Relaxed structures: In4Ga2As3Sb3

In In4Ga2As3Sb3, every As atom was replaced by N or P. Each began in the structure of In4Ga2As3Sb3, and the atoms and the lattice relaxed within its symmetry.

In4Ga2P3Sb3 (P3m1), held on the lattice of In4Ga2As3Sb3, relaxed in PBEsol (VASP):
{"group": "P3m1", "cell": {"a": 4.365, "c": 21.479}, "sites": [["Ga", "1b", "1/3", "2/3", 0.1706], ["Ga", "1c", "2/3", "1/3", 0.3119], ["In", "1a", 0, 0, 0.021], ["In", "1a", 0, 0, 0.4907], ["In", "1b", "1/3", "2/3", 0.6769], ["In", "1c", "2/3", "1/3", 0.8333], ["P", "1a", 0, 0, 0.1403], ["P", "1b", "1/3", "2/3", 0.2822], ["P", "1b", "1/3", "2/3", 0.7964], ["Sb", "1a", 0, 0, 0.6228], ["Sb", "1c", "2/3", "1/3", 0.4375], ["Sb", "1c", "2/3", "1/3", 0.9664]]}
